Relaxed structures from a DFT study of interstitial C in Bi2Te3 (R-3m)

They can include metastable forms and reference structures, such as a clean host or a free molecule. Learned potentials proposed many of the starting structures, and made any amorphous part.

A periodic cell (Bi20CTe30, charge +2), relaxed in r2SCAN+rVV10:
51
Lattice="-10.9873 3.8061 0 -2.1975 6.3435 -10.4599 -2.1975 -8.8809 -10.4599" pbc="T T T"
Bi -13.183 0 -18.864
Bi -8.791 0.012 -18.818
Te -11.024 -1.31 -17.098
Te -6.606 -1.303 -17.085
Te -13.208 2.506 -17.115
Te -13.16 -2.481 -14.267
Te -8.785 -2.496 -14.302
Te -4.368 -2.479 -14.292
Te -10.972 1.306 -14.301
Te -6.595 1.291 -14.291
Te -13.159 5.13 -14.298
Bi -6.607 -3.77 -12.56
Bi -11.015 3.817 -12.604
Bi -6.673 3.75 -12.588
Bi -10.963 -3.793 -12.521
Bi -8.807 -0.02 -12.539
Bi -4.401 -0.001 -12.515
Bi -13.163 0.053 -12.548
Bi -13.06 7.565 -12.5
Te -8.779 -5.089 -10.477
Te -4.422 -5.089 -10.479
Te -11.003 -1.31 -10.5
Te -6.602 -1.25 -10.482
Te -13.188 2.533 -10.498
Te -4.389 2.577 -10.476
Te -10.967 6.357 -10.479
Te -2.216 -8.821 -10.426
Te -8.764 2.517 -10.419
Te -6.627 6.354 -10.379
Bi -4.417 -2.577 -8.464
Bi -11.019 1.139 -8.46
Bi -6.644 1.3 -8.498
Bi -2.208 1.305 -8.511
Bi -2.211 -6.415 -8.383
Bi -8.794 -2.565 -8.415
Bi -4.386 5.063 -8.378
Bi -8.66 5.161 -8.449
Te -8.803 -0.039 -6.704
Te -2.21 3.747 -6.669
Te -6.622 3.773 -6.672
Te -6.615 -3.812 -6.648
Te -2.251 -3.655 -6.607
Te -4.178 -0.182 -6.607
Te -11.315 3.564 -6.565
C -2.245 -1.358 -5.932
Te -6.586 -1.232 -3.845
Te -8.744 2.562 -3.832
Te -4.348 2.597 -3.823
Te -2.151 -1.158 -3.712
Bi -6.561 1.319 -2.095
Bi -2.137 1.475 -1.972

A periodic cell (Bi20CTe30, charge +2, atomic moments summing to 1.2 μB), relaxed in r2SCAN+rVV10:
51
Lattice="-10.9873 3.8061 0 -2.1975 6.3435 -10.4599 -2.1975 -8.8809 -10.4599" pbc="T T T"
Bi -13.202 -0.024 -18.864
Bi -8.845 0.045 -18.845
Te -11.032 -1.282 -17.103
Te -6.68 -1.345 -17.111
Te -13.261 2.477 -17.13
Te -6.363 1.587 -14.365
Te -13.215 -2.469 -14.305
Te -8.825 -2.455 -14.287
Te -4.415 -2.432 -14.301
Te -11.014 1.324 -14.278
Te -13.131 5.093 -14.257
Te -8.757 5.147 -14.22
Bi -11.049 -3.809 -12.57
Bi -6.633 -3.752 -12.557
Bi -13.251 0.068 -12.571
Bi -4.346 0.019 -12.49
Bi -10.976 3.825 -12.509
Bi -13.147 7.556 -12.55
Bi -9.046 -0.082 -12.42
Bi -6.608 3.991 -12.356
Te -4.418 -5.091 -10.511
Te -8.821 -5.029 -10.467
Te -11.057 -1.276 -10.529
Te -2.209 -1.28 -10.466
Te -6.651 -1.232 -10.499
Te -10.995 6.361 -10.484
Te -8.79 2.546 -10.444
Te -4.392 2.549 -10.443
Te -6.613 6.431 -10.425
Bi -2.309 -6.607 -8.479
Bi -4.538 -2.468 -8.504
Bi -8.854 -2.543 -8.405
Bi -6.598 1.266 -8.389
Bi -2.223 1.286 -8.409
Bi -4.454 5.013 -8.376
Bi -8.783 5.105 -8.383
Bi -10.88 1.41 -8.333
Te -2.302 -3.837 -6.81
Te -6.661 -3.789 -6.661
Te -4.435 -0.043 -6.674
Te -8.795 -0.026 -6.626
Te -10.995 3.829 -6.625
Te -6.637 3.763 -6.637
Te -2.244 3.765 -6.642
C -2.848 -3.364 -4.831
Te -2.262 -1.487 -3.931
Te -8.793 2.566 -3.854
Te -4.387 2.621 -3.829
Bi -6.613 1.336 -2.075
Bi -2.218 1.411 -2.081
Te -0.036 0.014 -0.015

A periodic cell (Bi20CTe30, charge +4), relaxed in r2SCAN+rVV10:
51
Lattice="-10.9873 3.8061 0 -2.1975 6.3435 -10.4599 -2.1975 -8.8809 -10.4599" pbc="T T T"
Te -4.397 -2.538 -20.881
Bi -13.132 -0.029 -18.845
Bi -8.764 0.026 -18.826
Te -10.964 -1.285 -17.084
Te -6.59 -1.314 -17.094
Te -13.223 2.472 -17.131
Te -8.774 -2.508 -14.323
Te -4.367 -2.47 -14.281
Te -13.101 -2.447 -14.3
Te -10.965 1.314 -14.311
Te -6.631 1.258 -14.271
Te -13.179 5.092 -14.341
Bi -6.594 -3.76 -12.555
Bi -8.842 -0.044 -12.585
Bi -6.755 3.696 -12.56
Bi -11.049 3.823 -12.633
Bi -10.94 -3.798 -12.534
Bi -4.419 -0.012 -12.499
Bi -13.161 0.08 -12.543
Bi -13.021 7.473 -12.537
Te -8.775 -5.085 -10.465
Te -4.406 -5.071 -10.498
Te -6.598 -1.265 -10.45
Te -13.189 2.544 -10.491
Te -4.39 2.579 -10.468
Te -10.967 6.345 -10.489
Te -11.01 -1.298 -10.45
Te -8.847 2.53 -10.385
Te -6.558 6.349 -10.409
Bi -6.761 1.353 -8.59
Bi -2.202 -6.622 -8.544
Bi -4.489 -2.552 -8.503
Bi -11.044 1.124 -8.479
Bi -2.2 1.348 -8.533
Bi -8.569 5.249 -8.487
Bi -8.813 -2.568 -8.39
Bi -4.372 5.028 -8.333
Te -8.807 -0.022 -6.707
Te -6.643 3.763 -6.692
Te -6.612 -3.815 -6.65
Te -2.181 3.741 -6.646
Te -4.094 -0.231 -6.541
Te -11.368 3.565 -6.528
Te -2.279 -3.43 -6.418
C -2.239 -1.291 -5.867
Te -4.349 2.63 -3.852
Te -6.58 -1.218 -3.823
Te -8.746 2.568 -3.806
Te -2.2 -1.253 -3.648
Bi -6.521 1.337 -2.063
Bi -2.125 1.552 -2.086

A periodic cell (Bi20CTe30), relaxed in r2SCAN+rVV10:
51
Lattice="-10.9873 3.8061 0 -2.1975 6.3435 -10.4599 -2.1975 -8.8809 -10.4599" pbc="T T T"
Te -4.391 -2.506 -20.852
Bi -8.818 -0.01 -18.884
Bi -13.25 -0.107 -18.782
Te -13.246 2.523 -17.165
Te -11.007 -1.302 -17.051
Te -6.59 -1.257 -17.146
Te -13.182 -2.515 -14.271
Te -8.764 -2.49 -14.345
Te -4.441 -2.471 -14.339
Te -11.026 1.367 -14.338
Te -6.591 1.395 -14.309
Te -13.209 5.143 -14.322
Te -8.774 5.097 -14.241
Bi -10.974 -3.826 -12.597
Bi -8.831 0.022 -12.636
Bi -4.448 0.005 -12.585
Bi -13.234 0.067 -12.607
Bi -11.012 3.841 -12.56
Bi -6.633 -3.805 -12.53
Bi -6.546 3.806 -12.481
Bi -13.127 7.525 -12.516
Te -11.026 -1.437 -10.715
Te -2.285 -1.313 -10.635
Te -8.809 -5.084 -10.47
Te -6.679 -1.201 -10.538
Te -8.808 2.619 -10.512
Te -4.43 -5.013 -10.442
Te -4.342 2.514 -10.432
Te -11.014 6.293 -10.402
Te -6.631 6.302 -10.355
Bi -10.954 1.141 -8.798
Bi -2.21 -6.512 -8.562
Bi -8.844 -2.556 -8.478
Bi -4.523 -2.479 -8.477
Bi -6.626 1.296 -8.462
Bi -4.39 4.978 -8.328
Bi -8.829 5.051 -8.248
Bi -2.122 0.764 -8.137
C -12.094 2.525 -7.361
Te -8.902 0.018 -6.792
Te -6.66 -3.808 -6.695
Te -2.126 -3.102 -6.66
Te -4.595 -0.032 -6.619
Te -6.606 3.73 -6.606
Te -2.25 3.755 -6.612
Te -11.043 3.913 -6.034
Te -8.722 2.419 -3.822
Te -4.392 2.557 -3.759
Te -2.139 -1.131 -3.671
Bi -6.624 1.205 -1.975
Bi -2.233 1.342 -1.971

A periodic cell (Bi20CTe30, charge -2), relaxed in r2SCAN+rVV10:
51
Lattice="-10.9873 3.8061 0 -2.1975 6.3435 -10.4599 -2.1975 -8.8809 -10.4599" pbc="T T T"
Te -4.364 -2.528 -20.198
Bi -8.751 -0.032 -18.845
Bi -13.051 -0.066 -18.676
Te -8.791 2.494 -17.102
Te -10.815 -1.395 -17.015
Te -6.588 -1.269 -17.033
Te -13.142 2.479 -16.995
Te -13.122 -2.428 -14.382
Te -13.204 5.041 -14.333
Te -8.667 -2.495 -14.172
Te -4.37 -2.528 -14.205
Te -10.933 1.306 -14.217
Te -6.592 1.313 -14.233
Bi -11.034 3.88 -12.552
Bi -13.229 7.87 -12.561
Bi -11.279 -4.02 -12.549
Bi -6.603 -3.852 -12.496
Bi -8.793 -0.083 -12.483
Bi -13.161 -0.011 -12.483
Bi -4.355 0.036 -12.546
Bi -6.609 3.823 -12.543
Te -2.2 -1.259 -10.464
Te -8.818 2.582 -10.481
Te -11.052 6.43 -10.476
Te -6.519 6.361 -10.471
Te -8.82 -5.139 -10.4
Te -4.305 -5.134 -10.395
Te -10.997 -1.323 -10.418
Te -6.581 -1.295 -10.409
Te -4.416 2.61 -10.444
Bi -6.631 1.282 -8.46
Bi -8.797 5.075 -8.489
Bi -8.787 -2.574 -8.39
Bi -4.391 -2.554 -8.4
Bi -11.007 1.256 -8.406
Bi -2.214 1.304 -8.423
Bi -4.507 5.02 -8.261
Bi -2.178 -6.224 -8.213
Te -8.828 -0.065 -6.679
Te -4.461 0.003 -6.696
Te -6.796 3.713 -6.669
Te -11.01 3.816 -6.698
Te -2.256 3.73 -6.565
Te -2.204 -3.67 -6.518
Te -2.243 -1.245 -3.973
Te -8.768 2.452 -3.899
Te -4.469 2.639 -3.854
Te -6.584 -1.211 -3.818
Bi -1.947 1.111 -2.118
Bi -6.551 1.315 -2.076
C -11.02 3.79 -1.393

A periodic cell (Bi20CTe30, charge -1, atomic moments summing to 0.6 μB), relaxed in r2SCAN+rVV10:
51
Lattice="-10.9873 3.8061 0 -2.1975 6.3435 -10.4599 -2.1975 -8.8809 -10.4599" pbc="T T T"
Te -4.372 -2.54 -20.225
Bi -8.739 -0.022 -18.869
Bi -13.037 -0.08 -18.657
Te -6.605 -1.284 -17.053
Te -8.794 2.491 -17.107
Te -10.826 -1.389 -17.029
Te -13.151 2.48 -16.988
Te -13.128 -2.407 -14.395
Te -13.202 5.054 -14.332
Te -8.689 -2.512 -14.196
Te -4.386 -2.515 -14.209
Te -10.935 1.311 -14.223
Te -6.587 1.307 -14.242
Bi -11.239 -3.934 -12.572
Bi -11.034 3.878 -12.553
Bi -13.244 7.874 -12.574
Bi -6.592 -3.85 -12.481
Bi -8.789 -0.064 -12.492
Bi -13.16 0.02 -12.486
Bi -4.357 0.039 -12.545
Bi -6.608 3.822 -12.542
Te -2.2 -1.261 -10.464
Te -8.815 2.57 -10.476
Te -11.039 6.416 -10.457
Te -6.511 6.353 -10.473
Te -8.843 -5.122 -10.415
Te -4.309 -5.14 -10.418
Te -11.008 -1.325 -10.431
Te -6.589 -1.296 -10.416
Te -4.412 2.599 -10.434
Bi -6.635 1.252 -8.456
Bi -8.803 5.069 -8.496
Bi -8.791 -2.574 -8.384
Bi -4.391 -2.554 -8.397
Bi -11.011 1.254 -8.396
Bi -2.216 1.288 -8.412
Bi -2.161 -6.226 -8.212
Bi -4.521 4.969 -8.249
Te -8.833 -0.064 -6.671
Te -4.46 -0.02 -6.69
Te -10.997 3.798 -6.69
Te -6.783 3.7 -6.635
Te -2.25 3.725 -6.568
Te -2.212 -3.681 -6.512
Te -2.238 -1.235 -3.971
Te -8.746 2.483 -3.875
Te -6.585 -1.212 -3.809
Te -4.432 2.606 -3.821
Bi -1.973 1.171 -2.157
Bi -6.564 1.292 -2.032
C -11.01 3.818 -1.391

A periodic cell (Bi20CTe30, charge +1, atomic moments summing to 0.7 μB), relaxed in r2SCAN+rVV10:
51
Lattice="-10.9873 3.8061 0 -2.1975 6.3435 -10.4599 -2.1975 -8.8809 -10.4599" pbc="T T T"
Bi -13.189 0.004 -18.877
Bi -8.798 -0.013 -18.844
Te -11.032 -1.316 -17.107
Te -6.597 -1.293 -17.108
Te -13.21 2.51 -17.122
Te -13.177 -2.505 -14.276
Te -8.782 -2.489 -14.295
Te -4.37 -2.478 -14.296
Te -10.972 1.304 -14.306
Te -6.6 1.298 -14.291
Te -13.159 5.139 -14.294
Bi -6.6 -3.766 -12.56
Bi -13.173 0.035 -12.557
Bi -6.683 3.749 -12.563
Bi -11 3.817 -12.592
Bi -10.975 -3.798 -12.535
Bi -8.808 -0.009 -12.529
Bi -4.383 0.022 -12.528
Bi -13.03 7.596 -12.464
Te -2.219 -8.838 -10.462
Te -8.78 -5.082 -10.484
Te -4.408 -5.08 -10.474
Te -11.002 -1.3 -10.504
Te -6.599 -1.238 -10.48
Te -13.192 2.53 -10.506
Te -4.414 2.579 -10.502
Te -10.954 6.347 -10.484
Te -8.771 2.518 -10.437
Te -6.64 6.345 -10.406
Bi -4.418 -2.59 -8.475
Bi -11.015 1.153 -8.458
Bi -2.217 1.285 -8.506
Bi -2.205 -6.356 -8.364
Bi -8.793 -2.566 -8.422
Bi -6.595 1.27 -8.439
Bi -8.706 5.096 -8.366
Bi -4.384 5.07 -8.404
Te -6.619 -3.833 -6.663
Te -8.813 -0.041 -6.695
Te -6.594 3.772 -6.651
Te -2.214 3.752 -6.684
Te -2.25 -3.626 -6.592
Te -4.178 -0.188 -6.601
Te -11.315 3.594 -6.578
C -2.238 -1.329 -5.899
Te -6.597 -1.222 -3.862
Te -8.732 2.575 -3.847
Te -4.346 2.603 -3.824
Te -2.14 -1.181 -3.693
Bi -6.553 1.306 -2.098
Bi -2.168 1.439 -1.958

A periodic cell (Bi20CTe30, charge +1, atomic moments summing to 1.9 μB), relaxed in r2SCAN+rVV10:
51
Lattice="-10.9873 3.8061 0 -2.1975 6.3435 -10.4599 -2.1975 -8.8809 -10.4599" pbc="T T T"
Bi -13.2 -0.026 -18.857
Bi -8.823 0.035 -18.816
Te -11.039 -1.297 -17.099
Te -6.648 -1.297 -17.1
Te -13.263 2.483 -17.134
Te -6.39 1.602 -14.372
Te -13.215 -2.488 -14.274
Te -8.821 -2.492 -14.299
Te -4.42 -2.454 -14.278
Te -11.006 1.327 -14.299
Te -13.145 5.083 -14.266
Te -8.774 5.146 -14.226
Bi -8.888 -0.027 -12.596
Bi -13.218 0.06 -12.553
Bi -11.024 -3.767 -12.512
Bi -6.629 -3.757 -12.53
Bi -4.387 0.036 -12.497
Bi -10.982 3.817 -12.51
Bi -13.159 7.555 -12.541
Bi -6.622 3.97 -12.364
Te -4.418 -5.092 -10.495
Te -8.828 -5.045 -10.451
Te -11.057 -1.271 -10.474
Te -2.231 -1.268 -10.474
Te -6.666 -1.238 -10.488
Te -11.009 6.346 -10.476
Te -2.255 6.315 -10.47
Te -8.807 2.533 -10.439
Te -4.411 2.554 -10.44
Te -6.617 6.425 -10.415
Bi -2.229 -6.568 -8.554
Bi -4.544 -2.494 -8.497
Bi -8.864 -2.531 -8.422
Bi -6.6 1.272 -8.389
Bi -2.229 1.279 -8.412
Bi -10.892 1.391 -8.405
Bi -8.784 5.096 -8.389
Bi -4.438 5.059 -8.358
Te -2.295 -3.841 -6.806
Te -4.437 -0.045 -6.671
Te -11.01 3.806 -6.65
Te -6.667 -3.785 -6.643
Te -8.821 -0.017 -6.649
Te -6.647 3.762 -6.632
Te -2.243 3.765 -6.643
C -2.853 -3.334 -4.846
Te -2.262 -1.482 -3.95
Te -8.803 2.585 -3.808
Te -4.394 2.608 -3.808
Bi -6.616 1.335 -2.058
Bi -2.219 1.396 -2.052

A periodic cell (Bi20CTe30, charge +3, atomic moments summing to 0.6 μB), relaxed in r2SCAN+rVV10:
51
Lattice="-10.9873 3.8061 0 -2.1975 6.3435 -10.4599 -2.1975 -8.8809 -10.4599" pbc="T T T"
Bi -13.202 -0.029 -18.867
Bi -8.872 0.032 -18.839
Te -6.698 -1.351 -17.096
Te -11.039 -1.28 -17.083
Te -13.255 2.477 -17.126
Te -6.37 1.553 -14.388
Te -13.224 -2.473 -14.289
Te -8.861 -2.458 -14.295
Te -4.435 -2.435 -14.314
Te -11 1.33 -14.276
Te -13.115 5.068 -14.275
Te -8.766 5.129 -14.231
Bi -11.058 -3.807 -12.554
Bi -6.674 -3.716 -12.56
Bi -13.248 0.09 -12.601
Bi -13.13 7.498 -12.564
Bi -4.347 0.008 -12.491
Bi -10.964 3.82 -12.502
Bi -9.061 -0.094 -12.409
Bi -6.624 3.966 -12.363
Te -4.436 -5.056 -10.529
Te -8.825 -5.04 -10.474
Te -11.067 -1.252 -10.518
Te -2.216 -1.287 -10.473
Te -6.647 -1.229 -10.5
Te -8.769 2.549 -10.452
Te -10.994 6.359 -10.484
Te -6.603 6.399 -10.465
Te -4.393 2.543 -10.449
Te -2.227 6.341 -10.444
Bi -2.311 -6.657 -8.447
Bi -8.859 -2.542 -8.43
Bi -4.548 -2.364 -8.447
Bi -6.596 1.288 -8.394
Bi -2.202 1.303 -8.439
Bi -10.838 1.432 -8.353
Bi -4.455 5 -8.374
Bi -8.777 5.117 -8.366
Te -2.276 -3.799 -6.822
Te -6.656 -3.804 -6.678
Te -2.242 3.761 -6.653
Te -8.79 -0.026 -6.647
Te -4.421 0 -6.641
Te -10.987 3.84 -6.638
Te -6.64 3.762 -6.63
C -2.78 -3.458 -4.813
Te -2.251 -1.585 -4.032
Te -8.802 2.564 -3.833
Te -4.394 2.634 -3.812
Bi -6.61 1.33 -2.079
Bi -2.248 1.572 -1.946

A periodic cell (Bi20CTe30, charge +4), relaxed in r2SCAN+rVV10:
51
Lattice="-10.9873 3.8061 0 -2.1975 6.3435 -10.4599 -2.1975 -8.8809 -10.4599" pbc="T T T"
Te -15.365 1.293 -20.863
Bi -13.191 -0.148 -18.804
Bi -8.75 -0.052 -18.838
Te -10.968 -1.343 -17.075
Te -6.563 -1.295 -17.083
Te -13.251 2.374 -17.101
Te -4.419 -2.553 -14.266
Te -13.141 -2.509 -14.28
Te -8.752 -2.538 -14.313
Te -10.985 1.313 -14.321
Te -6.588 1.294 -14.269
Te -13.211 5.073 -14.085
Bi -8.883 0.004 -12.671
Bi -6.608 -3.877 -12.534
Bi -10.957 -3.699 -12.52
Bi -4.633 -0.136 -12.498
Bi -13.19 -0.013 -12.524
Bi -6.495 3.852 -12.533
Bi -13.06 7.817 -12.517
Bi -10.762 3.733 -12.438
Te -10.983 -1.298 -10.476
Te -13.177 2.536 -10.481
Te -8.747 2.51 -10.491
Te -10.98 6.33 -10.491
Te -6.563 6.332 -10.467
Te -8.796 -5.125 -10.404
Te -4.372 -5.093 -10.446
Te -6.667 -1.315 -10.41
Te -4.345 2.549 -10.421
Bi -4.589 -2.441 -8.615
Bi -10.995 1.398 -8.556
Bi -2.166 -6.466 -8.454
Bi -8.913 -2.854 -8.457
Bi -6.339 1.454 -8.486
Bi -2.134 1.26 -8.392
Bi -8.747 5.099 -8.401
Bi -4.348 5.103 -8.344
Te -6.607 -3.846 -6.702
Te -4.408 -0.032 -6.71
Te -10.967 3.771 -6.679
Te -2.218 3.719 -6.606
Te -6.58 3.787 -6.648
Te -1.872 -3.87 -6.441
Te -9.178 -0.064 -6.393
C -11.019 -0.508 -5.584
Te -6.508 -1.28 -3.834
Te -2.125 -1.192 -3.809
Te -4.364 2.53 -3.824
Te -8.714 2.587 -3.825
Bi -6.537 1.186 -2.101
Bi -2.186 1.329 -2.047

A periodic cell (Bi20CTe30, charge +3, atomic moments summing to 0.6 μB), relaxed in r2SCAN+rVV10:
51
Lattice="-10.9873 3.8061 0 -2.1975 6.3435 -10.4599 -2.1975 -8.8809 -10.4599" pbc="T T T"
Bi -13.141 -0.031 -18.785
Bi -8.738 0.05 -18.725
Te -10.987 -1.293 -17.142
Te -6.601 -1.346 -17.013
Te -13.147 2.452 -17.03
Te -8.774 2.503 -17.002
Te -12.971 -2.382 -14.319
Te -8.752 5.081 -14.251
Te -8.749 -2.544 -14.179
Te -4.326 -2.51 -14.217
Te -6.58 1.186 -14.223
Te -10.906 1.263 -14.17
Te -13.092 5.023 -14.239
Bi -6.555 3.695 -12.641
Bi -13.176 7.492 -12.609
Bi -6.559 -3.789 -12.472
Bi -13.109 0.046 -12.467
Bi -10.95 -3.809 -12.43
Bi -8.767 -0.057 -12.409
Bi -4.346 -0.04 -12.436
Bi -10.913 3.796 -12.45
C -4.337 -7.512 -11.038
Te -6.186 6.551 -10.564
Te -2.521 -8.669 -10.476
Te -10.972 6.374 -10.475
Te -4.322 -5.388 -10.448
Te -8.766 -5.105 -10.447
Te -6.506 -1.362 -10.39
Te -10.965 -1.323 -10.38
Te -13.158 2.501 -10.399
Te -8.707 2.539 -10.445
Te -4.366 2.532 -10.432
Bi -2.176 1.259 -8.464
Bi -10.907 1.224 -8.377
Bi -6.566 1.224 -8.417
Bi -8.787 5.026 -8.387
Bi -8.752 -2.566 -8.348
Bi -4.399 4.984 -8.273
Bi -2.138 -6.382 -8.22
Bi -4.324 -2.544 -8.239
Te -10.925 3.779 -6.711
Te -8.746 -0.059 -6.625
Te -4.369 -0.052 -6.63
Te -6.652 3.723 -6.643
Te -2.176 3.724 -6.61
Te -2.11 -3.841 -6.489
Te -2.139 -1.663 -4.195
Te -4.489 2.686 -3.946
Te -8.749 2.553 -3.76
Bi -2.152 1.175 -2.922
Bi -6.565 1.301 -2.055

A periodic cell (Bi20CTe30, charge +2), relaxed in r2SCAN+rVV10:
51
Lattice="-10.9873 3.8061 0 -2.1975 6.3435 -10.4599 -2.1975 -8.8809 -10.4599" pbc="T T T"
Bi -13.213 -0.047 -18.887
Bi -8.814 -0.082 -18.75
Te -13.216 2.501 -17.157
Te -11.081 -1.332 -17.133
Te -6.602 -1.348 -17.073
Te -8.812 2.45 -17.002
Te -8.914 -2.368 -14.398
Te -4.179 -2.362 -14.295
Te -13.166 -2.523 -14.232
Te -6.53 1.282 -14.192
Te -8.784 4.983 -14.223
Te -13.109 5.064 -14.153
Te -10.948 1.247 -14.149
Bi -6.562 -3.89 -13.343
Bi -10.972 -3.757 -12.51
Bi -13.19 -0.015 -12.426
Bi -8.761 -0.008 -12.442
Bi -4.323 0.043 -12.441
Bi -10.964 3.74 -12.397
Bi -6.557 3.762 -12.426
Bi -13.114 7.615 -12.442
C -6.529 -3.657 -11.012
Te -8.404 -4.833 -10.556
Te -2.216 -8.844 -10.484
Te -4.747 -4.899 -10.51
Te -10.982 -1.297 -10.424
Te -8.715 2.441 -10.369
Te -13.164 2.466 -10.376
Te -4.379 2.509 -10.389
Te -10.911 6.338 -10.437
Te -6.587 6.336 -10.434
Te -6.516 -1.529 -10.346
Bi -2.132 1.212 -8.388
Bi -8.757 5.025 -8.39
Bi -4.401 5.055 -8.448
Bi -2.189 -6.363 -8.333
Bi -10.963 1.235 -8.327
Bi -4.372 -2.56 -8.234
Bi -8.759 -2.482 -8.234
Bi -6.522 1.206 -8.244
Te -2.16 3.769 -6.717
Te -2.181 -3.897 -6.566
Te -6.556 3.738 -6.591
Te -10.965 3.75 -6.614
Te -4.321 -0.093 -6.517
Te -8.787 -0.017 -6.512
Te -4.385 2.153 -4.215
Te -2.124 -1.323 -3.769
Te -8.758 2.566 -3.784
Bi -6.541 1.167 -2.203
Bi -2.248 1.184 -2.19

A periodic cell (Bi20CTe30, charge +1, atomic moments summing to 0.5 μB), relaxed in r2SCAN+rVV10:
51
Lattice="-10.9873 3.8061 0 -2.1975 6.3435 -10.4599 -2.1975 -8.8809 -10.4599" pbc="T T T"
Bi -13.138 0.02 -18.835
Bi -8.813 0.078 -18.789
Te -6.592 -1.419 -17.232
Te -13.198 2.532 -17.098
Te -8.779 2.522 -17.054
Te -10.984 -1.151 -16.99
Te -8.499 -2.606 -14.721
Te -6.686 0.774 -14.39
Te -4.289 -2.554 -14.255
Te -13.113 -2.467 -14.271
Te -13.17 5.112 -14.244
Te -8.744 5.125 -14.202
Te -10.952 1.375 -14.143
C -7.987 -0.788 -13.862
Bi -6.526 -3.858 -12.559
Bi -10.905 -3.773 -12.598
Bi -4.362 -0.091 -12.49
Bi -13.151 0.011 -12.476
Bi -11.004 3.895 -12.462
Bi -13.167 7.622 -12.496
Bi -6.591 3.985 -12.324
Bi -8.915 0.257 -12.121
Te -8.749 -5.065 -10.453
Te -4.411 -5.078 -10.487
Te -13.083 -5.028 -10.52
Te -4.363 2.48 -10.476
Te -6.565 6.321 -10.491
Te -10.968 -1.308 -10.426
Te -6.597 -1.251 -10.43
Te -13.159 2.534 -10.419
Te -10.965 6.39 -10.406
Te -8.788 2.795 -10.19
Bi -4.34 4.97 -8.464
Bi -2.184 -6.362 -8.374
Bi -8.776 -2.534 -8.371
Bi -4.389 -2.509 -8.381
Bi -6.599 1.233 -8.387
Bi -2.172 1.265 -8.369
Bi -10.973 1.295 -8.281
Bi -8.782 5.121 -8.247
Te -2.244 -3.864 -6.643
Te -8.782 -0.055 -6.601
Te -4.396 -0.042 -6.626
Te -6.557 3.762 -6.625
Te -2.187 3.776 -6.644
Te -11.024 3.778 -6.542
Te -2.2 -1.261 -3.757
Te -8.748 2.59 -3.829
Te -4.326 2.556 -3.797
Bi -6.599 1.313 -2.051
Bi -2.11 1.307 -2.057

A periodic cell (Bi20CTe30, charge +1, atomic moments summing to 0.7 μB), relaxed in r2SCAN+rVV10:
51
Lattice="-10.9873 3.8061 0 -2.1975 6.3435 -10.4599 -2.1975 -8.8809 -10.4599" pbc="T T T"
Bi -13.072 -0.072 -18.985
Bi -8.966 -0.137 -18.911
C -11.097 -1.37 -18.113
Te -6.696 -1.335 -17.143
Te -13.172 2.42 -17.127
Te -8.878 2.386 -17.137
Te -11.075 -1.234 -16.085
Te -4.361 -2.497 -14.267
Te -6.598 1.265 -14.316
Te -13.193 5.119 -14.307
Te -13.233 -2.509 -14.236
Te -8.704 -2.528 -14.198
Te -10.976 1.389 -14.181
Bi -6.635 3.762 -12.613
Bi -13.237 7.65 -12.582
Bi -10.987 -3.815 -12.497
Bi -6.512 -3.79 -12.486
Bi -4.403 0.035 -12.537
Bi -11 3.907 -12.513
Bi -8.775 0.047 -12.441
Bi -13.195 0.081 -12.432
Te -8.793 -5.059 -10.528
Te -6.594 -1.264 -10.456
Te -2.238 -1.268 -10.464
Te -8.824 2.57 -10.492
Te -4.429 2.553 -10.513
Te -6.612 6.276 -10.549
Te -11.04 6.372 -10.534
Te -4.403 -5.118 -10.415
Te -11.008 -1.259 -10.437
Bi -8.848 5.242 -8.506
Bi -2.201 -6.388 -8.363
Bi -4.43 -2.588 -8.394
Bi -8.809 -2.541 -8.387
Bi -11.004 1.276 -8.413
Bi -6.624 1.307 -8.416
Bi -2.248 1.282 -8.41
Bi -4.383 5.043 -8.412
Te -2.226 -3.85 -6.652
Te -8.829 -0.022 -6.668
Te -4.45 -0.033 -6.683
Te -6.658 3.849 -6.708
Te -2.178 3.774 -6.698
Te -11.002 3.85 -6.713
Te -6.616 -1.236 -3.876
Te -2.227 -1.201 -3.858
Te -8.801 2.61 -3.855
Te -4.39 2.596 -3.843
Bi -6.623 1.296 -2.156
Bi -2.328 1.226 -2.043
Te -10.981 3.803 -0.033

A periodic cell (Bi20CTe30, charge -1, atomic moments summing to 0.6 μB), relaxed in r2SCAN+rVV10:
51
Lattice="-10.9873 3.8061 0 -2.1975 6.3435 -10.4599 -2.1975 -8.8809 -10.4599" pbc="T T T"
Te -4.393 -2.493 -20.847
Bi -8.796 -0.047 -18.92
Bi -13.184 0.072 -18.767
Te -10.99 -1.254 -17.05
Te -6.622 -1.258 -17.075
Te -13.204 2.591 -17.057
Te -4.392 -2.446 -14.277
Te -13.16 -2.456 -14.216
Te -8.789 -2.451 -14.24
Te -6.617 1.447 -14.185
Te -10.931 1.468 -14.22
Te -13.111 5.207 -14.227
C -8.746 5.232 -13.125
Bi -10.984 -3.779 -12.474
Bi -6.607 -3.786 -12.518
Bi -13.148 0.132 -12.52
Bi -8.793 0.087 -12.52
Bi -4.378 0.069 -12.532
Bi -13.238 7.669 -12.483
Bi -6.82 4.006 -12.37
Bi -10.739 4.073 -12.436
Te -4.386 -5.041 -10.463
Te -11.034 -1.209 -10.47
Te -6.597 -1.225 -10.471
Te -2.209 -1.217 -10.473
Te -8.785 -5.041 -10.426
Te -4.406 2.575 -10.382
Te -8.828 2.548 -10.348
Te -6.574 6.348 -10.34
Te -10.983 6.476 -10.343
Bi -8.815 -2.543 -8.479
Bi -4.371 -2.529 -8.504
Bi -2.215 -6.316 -8.365
Bi -6.601 1.285 -8.376
Bi -2.165 1.301 -8.369
Bi -11.027 1.28 -8.309
Bi -8.807 5.087 -8.274
Bi -4.382 5.061 -8.333
Te -6.639 -3.914 -6.817
Te -4.367 0.009 -6.682
Te -2.275 -3.8 -6.614
Te -8.816 -0.019 -6.629
Te -6.604 3.772 -6.573
Te -2.195 3.771 -6.585
Te -11.029 3.785 -6.548
Te -6.451 -1.595 -4.727
Te -4.396 2.539 -3.756
Te -2.246 -1.191 -3.732
Te -8.76 2.546 -3.73
Bi -2.18 1.309 -2.04
Bi -6.612 1.125 -1.949
